Relaxed structures: KZnP

The outermost plane of K on both faces of a (11-20) film of KZnP was replaced by Na, Rb or Cs. The film has 24 atoms in its cell. They relaxed, at the in-plane lattice that an earlier step gave it.

A (11-20) film of KZnP, about 8 Å thick, relaxed in PBEsol (GPAW):
24
Lattice="10.0246 0 0 0 6.9971 0 0 0 19.0597" pbc="T T F"
K 0 3.499 6.148
K 5.012 3.499 6.148
P 7.518 1.408 6.331
P 2.506 5.59 6.331
Zn 2.506 0.663 7.031
Zn 7.518 6.334 7.031
Zn 7.518 2.292 8.435
Zn 2.506 4.705 8.435
P 2.506 2.328 8.532
P 7.518 4.669 8.532
K 0 0 8.696
K 5.012 0 8.696
K 0 3.499 10.364
K 5.012 3.499 10.364
P 7.518 1.17 10.527
P 2.506 5.827 10.527
Zn 2.506 1.206 10.625
Zn 7.518 5.791 10.625
Zn 7.518 2.835 12.029
Zn 2.506 4.162 12.029
P 2.506 2.091 12.729
P 7.518 4.906 12.729
K 0 0 12.912
K 5.012 0 12.912

A (11-20) film of KZnP, about 8 Å thick, with Na for the outermost K, relaxed in PBEsol (GPAW):
24
Lattice="10.0246 0 0 0 6.9971 0 0 0 19.764" pbc="T T F"
P 7.518 1.657 6.685
P 2.506 5.34 6.685
Na 0 3.499 6.813
Na 5.012 3.499 6.813
Zn 2.506 0.45 7.342
Zn 7.518 6.547 7.342
Zn 7.518 2.459 8.811
Zn 2.506 4.538 8.811
P 2.506 2.142 8.851
P 7.518 4.856 8.851
K 0 0 9.063
K 5.012 0 9.063
K 0 3.499 10.701
K 5.012 3.499 10.701
P 7.518 1.357 10.913
P 2.506 5.64 10.913
Zn 2.506 1.04 10.953
Zn 7.518 5.957 10.953
Zn 7.518 3.048 12.422
Zn 2.506 3.949 12.422
Na 0 0 12.951
Na 5.012 0 12.951
P 2.506 1.842 13.079
P 7.518 5.155 13.079

A (11-20) film of KZnP, about 8 Å thick, with Rb for the outermost K, relaxed in PBEsol (GPAW):
24
Lattice="10.0246 0 0 0 6.9971 0 0 0 19.764" pbc="T T F"
Rb 0 3.499 6.328
Rb 5.012 3.499 6.328
P 7.518 1.308 6.677
P 2.506 5.69 6.677
Zn 2.506 0.746 7.406
Zn 7.518 6.251 7.406
Zn 7.518 2.23 8.772
Zn 2.506 4.767 8.772
P 2.506 2.401 8.904
P 7.518 4.596 8.904
K 0 0 9.041
K 5.012 0 9.041
K 0 3.499 10.723
K 5.012 3.499 10.723
P 7.518 1.097 10.86
P 2.506 5.9 10.86
Zn 2.506 1.268 10.992
Zn 7.518 5.729 10.992
Zn 7.518 2.753 12.358
Zn 2.506 4.244 12.358
P 2.506 2.191 13.087
P 7.518 4.806 13.087
Rb 0 0 13.436
Rb 5.012 0 13.436

A (11-20) film of KZnP, about 8 Å thick, with Cs for the outermost K, relaxed in PBEsol (GPAW):
24
Lattice="10.0246 0 0 0 6.9971 0 0 0 19.764" pbc="T T F"
Cs 0 3.499 6.108
Cs 5.012 3.499 6.108
P 7.518 1.199 6.674
P 2.506 5.798 6.674
Zn 2.506 0.837 7.433
Zn 7.518 6.16 7.433
Zn 7.518 2.161 8.757
Zn 2.506 4.836 8.757
P 2.506 2.484 8.924
P 7.518 4.513 8.924
K 0 0 9.029
K 5.012 0 9.029
K 0 3.499 10.735
K 5.012 3.499 10.735
P 7.518 1.014 10.84
P 2.506 5.983 10.84
Zn 2.506 1.337 11.007
Zn 7.518 5.66 11.007
Zn 7.518 2.662 12.331
Zn 2.506 4.336 12.331
P 2.506 2.299 13.09
P 7.518 4.698 13.09
Cs 0 0 13.656
Cs 5.012 0 13.656
